Relaxed structures: RhGa4

Films of RhGa4 with (001) faces were cut to different thicknesses. Each has the bulk's composition, and bare surfaces. The in-plane lattice was held at the bulk's, and all atoms relaxed.

RhGa4 (P-421c), relaxed in PBEsol:
{"group": "P-42_1c", "cell": {"a": 4.955, "c": 6.499}, "sites": [["Ga", "8e", 0.1059, 0.2541, 0.3413], ["Rh", "2a", 0, 0, 0]]}

The (001) surface of RhGa4 (P-421c), 6.5 Å film, relaxed in r2SCAN:
10
Lattice="4.9507 0 0 0 4.9507 0 0 0 18.3121" pbc="T T F"
Ga 1.159 1.877 6.464
Ga 3.791 3.074 6.464
Rh 0 0 7.704
Ga 2.961 1.24 8.439
Ga 1.989 3.71 8.439
Ga 0.486 1.235 9.873
Ga 4.465 3.716 9.873
Rh 2.475 2.475 10.608
Ga 3.635 0.598 11.848
Ga 1.316 4.352 11.848

The (001) surface of RhGa4 (P-421c), 6.5 Å film, relaxed in PBEsol:
10
Lattice="4.9547 0 0 0 4.9547 0 0 0 18.3121" pbc="T T F"
Ga 1.176 1.886 6.517
Ga 3.778 3.069 6.517
Rh 0 0 7.677
Ga 3 1.232 8.485
Ga 1.955 3.722 8.485
Ga 0.523 1.245 9.827
Ga 4.432 3.71 9.827
Rh 2.477 2.477 10.635
Ga 3.654 0.591 11.796
Ga 1.301 4.364 11.796

The (001) surface of RhGa4 (P-421c), 9.7 Å film, relaxed in r2SCAN:
15
Lattice="4.9507 0 0 0 4.9507 0 0 0 21.5613" pbc="T T F"
Ga 1.183 1.907 6.452
Ga 3.767 3.043 6.452
Rh 0 0 7.658
Ga 2.97 1.234 8.473
Ga 1.981 3.717 8.473
Ga 0.498 1.268 9.773
Ga 4.453 3.683 9.773
Rh 2.475 2.475 10.781
Ga 3.683 0.498 11.789
Ga 1.268 4.453 11.789
Ga 1.234 1.981 13.088
Ga 3.717 2.97 13.088
Rh 0 0 13.903
Ga 3.043 1.183 15.109
Ga 1.907 3.767 15.109

The (001) surface of RhGa4 (P-421c), 9.7 Å film, relaxed in PBEsol:
15
Lattice="4.9547 0 0 0 4.9547 0 0 0 21.5613" pbc="T T F"
Ga 1.179 1.898 6.508
Ga 3.776 3.057 6.508
Rh 0 0 7.677
Ga 2.994 1.23 8.512
Ga 1.96 3.725 8.512
Ga 0.517 1.272 9.779
Ga 4.438 3.683 9.779
Rh 2.477 2.477 10.781
Ga 3.683 0.517 11.782
Ga 1.272 4.438 11.782
Ga 1.23 1.96 13.049
Ga 3.725 2.994 13.049
Rh 0 0 13.884
Ga 3.057 1.179 15.054
Ga 1.898 3.776 15.054

The (001) surface of RhGa4 (P-421c), 13.0 Å film, relaxed in r2SCAN:
20
Lattice="4.9507 0 0 0 4.9507 0 0 0 24.8105" pbc="T T F"
Ga 1.197 1.909 6.422
Ga 3.754 3.042 6.422
Rh 0 0 7.623
Ga 2.977 1.242 8.457
Ga 1.974 3.709 8.457
Ga 0.516 1.27 9.728
Ga 4.434 3.681 9.728
Rh 2.475 2.475 10.803
Ga 3.7 0.473 11.767
Ga 1.25 4.477 11.767
Ga 1.225 2.002 13.043
Ga 3.726 2.949 13.043
Rh 0 0 14.007
Ga 2.992 1.205 15.083
Ga 1.959 3.745 15.083
Ga 0.501 1.233 16.354
Ga 4.45 3.718 16.354
Rh 2.475 2.475 17.188
Ga 3.672 0.567 18.389
Ga 1.278 4.384 18.389

The (001) surface of RhGa4 (P-421c), 13.0 Å film, relaxed in PBEsol:
20
Lattice="4.9547 0 0 0 4.9547 0 0 0 24.8105" pbc="T T F"
Ga 1.193 1.899 6.497
Ga 3.762 3.055 6.497
Rh 0 0 7.654
Ga 3.002 1.236 8.516
Ga 1.953 3.718 8.516
Ga 0.536 1.271 9.751
Ga 4.418 3.683 9.751
Rh 2.477 2.477 10.817
Ga 3.701 0.496 11.777
Ga 1.253 4.459 11.777
Ga 1.224 1.981 13.034
Ga 3.731 2.973 13.034
Rh 0 0 13.993
Ga 3.014 1.206 15.06
Ga 1.941 3.749 15.06
Ga 0.524 1.241 16.295
Ga 4.43 3.714 16.295
Rh 2.477 2.477 17.156
Ga 3.67 0.578 18.314
Ga 1.285 4.377 18.314
